Relaxed structures: Sn3Si3C4Ge2

In Sn3Si3C4Ge2, every Si atom was replaced by Mo or Pb. Each began in the structure of Sn3Si3C4Ge2, and the atoms and the lattice relaxed within its symmetry.

Sn3Si3C4Ge2 (P3m1), unstable to distortion according to a learned potential, relaxed in r2SCAN+rVV10 (VASP):
{"group": "P3m1", "cell": {"a": 3.375, "c": 20.548}, "sites": [["C", "1b", "1/3", "2/3", 0.0497], ["C", "1b", "1/3", "2/3", 0.4847], ["C", "1c", "2/3", "1/3", 0.1697], ["C", "1c", "2/3", "1/3", 0.6304], ["Ge", "1a", 0, 0, 0.3184], ["Ge", "1a", 0, 0, 0.8992], ["Si", "1a", 0, 0, 0.0193], ["Si", "1b", "1/3", "2/3", 0.1401], ["Si", "1c", "2/3", "1/3", 0.2608], ["Sn", "1a", 0, 0, 0.4466], ["Sn", "1b", "1/3", "2/3", 0.5925], ["Sn", "1c", "2/3", "1/3", 0.7387]]}

Sn3Si3C4Ge2 (P3m1), unstable to distortion according to a learned potential, relaxed in rev-vdW-DF2 (VASP):
{"group": "P3m1", "cell": {"a": 3.391, "c": 20.561}, "sites": [["C", "1b", "1/3", "2/3", 0.0475], ["C", "1b", "1/3", "2/3", 0.4865], ["C", "1c", "2/3", "1/3", 0.168], ["C", "1c", "2/3", "1/3", 0.6331], ["Ge", "1a", 0, 0, 0.3185], ["Ge", "1a", 0, 0, 0.8956], ["Si", "1a", 0, 0, 0.0169], ["Si", "1b", "1/3", "2/3", 0.1382], ["Si", "1c", "2/3", "1/3", 0.2593], ["Sn", "1a", 0, 0, 0.4484], ["Sn", "1b", "1/3", "2/3", 0.5953], ["Sn", "1c", "2/3", "1/3", 0.7427]]}

Sn3Mo3C4Ge2 (P3m1), unstable to distortion according to a learned potential, relaxed in rev-vdW-DF2 (VASP):
{"group": "P3m1", "cell": {"a": 3.529, "c": 18.558}, "sites": [["C", "1b", "1/3", "2/3", 0.0031], ["C", "1b", "1/3", "2/3", 0.51], ["C", "1c", "2/3", "1/3", 0.1177], ["C", "1c", "2/3", "1/3", 0.6694], ["Ge", "1a", 0, 0, 0.3226], ["Ge", "1a", 0, 0, 0.8767], ["Mo", "1a", 0, 0, 0.0136], ["Mo", "1b", "1/3", "2/3", 0.1231], ["Mo", "1c", "2/3", "1/3", 0.2344], ["Sn", "1a", 0, 0, 0.4662], ["Sn", "1b", "1/3", "2/3", 0.6268], ["Sn", "1c", "2/3", "1/3", 0.7864]]}

Sn3Pb3C4Ge2 (P3m1), unstable to distortion according to a learned potential, relaxed in r2SCAN+rVV10 (VASP):
{"group": "P3m1", "cell": {"a": 3.66, "c": 22.09}, "sites": [["C", "1b", "1/3", "2/3", 0.5379], ["C", "1b", "1/3", "2/3", 0.9921], ["C", "1c", "2/3", "1/3", 0.1344], ["C", "1c", "2/3", "1/3", 0.6687], ["Ge", "1a", 0, 0, 0.3798], ["Ge", "1a", 0, 0, 0.8318], ["Pb", "1a", 0, 0, 0.9584], ["Pb", "1b", "1/3", "2/3", 0.1002], ["Pb", "1c", "2/3", "1/3", 0.2424], ["Sn", "1a", 0, 0, 0.5026], ["Sn", "1b", "1/3", "2/3", 0.6351], ["Sn", "1c", "2/3", "1/3", 0.7664]]}

Sn3Pb3C4Ge2 (P3m1), unstable to distortion according to a learned potential, relaxed in rev-vdW-DF2 (VASP):
{"group": "P3m1", "cell": {"a": 3.679, "c": 22.304}, "sites": [["C", "1b", "1/3", "2/3", 0.5364], ["C", "1b", "1/3", "2/3", 0.9941], ["C", "1c", "2/3", "1/3", 0.1368], ["C", "1c", "2/3", "1/3", 0.6669], ["Ge", "1a", 0, 0, 0.378], ["Ge", "1a", 0, 0, 0.8319], ["Pb", "1a", 0, 0, 0.9603], ["Pb", "1b", "1/3", "2/3", 0.1024], ["Pb", "1c", "2/3", "1/3", 0.2445], ["Sn", "1a", 0, 0, 0.5012], ["Sn", "1b", "1/3", "2/3", 0.6333], ["Sn", "1c", "2/3", "1/3", 0.7643]]}
